Ni3PdTe8 (C2/m)

This crystal was derived from Co3PdTe8 (C2/m) by replacing Co by Ni.

How was it computed?
Structure relaxed by PBEsol in the program VASP. Also run on that structure: the hybrid HSE06 (VASP). Relaxed separately: the machine-learned potential MACE-MPA-0.

Computing times, on virtual CPUs of a shared Intel Xeon server
Method | k-points | One run
PBEsol (VASP) | 6×6×5 | not given
r2SCAN (GPAW) | 6×6×5 | 16 min on 8 CPUs
HSE06 (VASP) | 6×6×6 | not given
MACE-MPA-0 | n/a | under 1 s on 1 CPU
PBEsol+DMFT (w2dynamics) | 6×6×6 | not given
One run is the wall time to compute the 12-atom cell from scratch, at fixed geometry with those k-points, plus any analysis of its bands, orbitals and charges, which differs between methods. HSE06 (VASP) takes its exact exchange from every second k-point along each axis. DMFT's k-points and times are for primitive cells, which can have fewer atoms, and one run covers its bands and all the iterations of its loop.

The properties listed below are for a state with no moment on Ni. HSE06 tends to make a metal's bands too wide and its moments too large, so a GGA is often nearer to measurement. The density of states is a broadened average over interpolated bands, and can be 20% or more from the value at the Fermi level itself.

Where are the atoms?
{"space_group": "C2/m (No. 12)", "abc_angstrom": [10.228, 7.771, 8.458], "angles": [90, 127.14, 90], "sites": [["Ni", "2a", 0, 0, 0], ["Ni", "4f", 0.25, 0.25, 0.5], ["Pd", "2b", 0, 0.5, 0], ["Te", "4i", 0.0402, 0, 0.3329], ["Te", "4i", 0.5446, 0, 0.3447], ["Te", "8j", 0.2157, 0.2414, 0.1732]]}

What does the calculation predict?
Property | PBEsol | HSE06 | MACE-MPA-0
Formation energy (eV/atom) | −0.286 | n/a | −0.283
Volume per atom (Å³) | 22.33 | n/a | 24.01
Bulk modulus (GPa) | n/a | n/a | 44
Density of states within 0.4 eV of E_F (states/eV per atom) | 0.53 | 0.39 | n/a

It has no band gap in PBEsol, and the states at the Fermi level are mainly Te p and Ni d. It has none in HSE06 either. Dynamical mean-field theory (PBEsol+DMFT in w2dynamics; U = 8.5 eV and J = 0.93 eV on Ni d; U = 5.1 eV and J = 0.7 eV on Pd d; a static U of 2 eV on Te p) describes the paramagnet at 600 K. Such results depend on U and J, and some true Mott insulators stay metals. The paramagnet is a Fermi liquid. It has a mass enhancement of 1.1 and no large unscreened d moment.

What is known of its stability?
At 0 K, MACE-MPA-0 finds no imaginary vibration in a supercell of 48 atoms.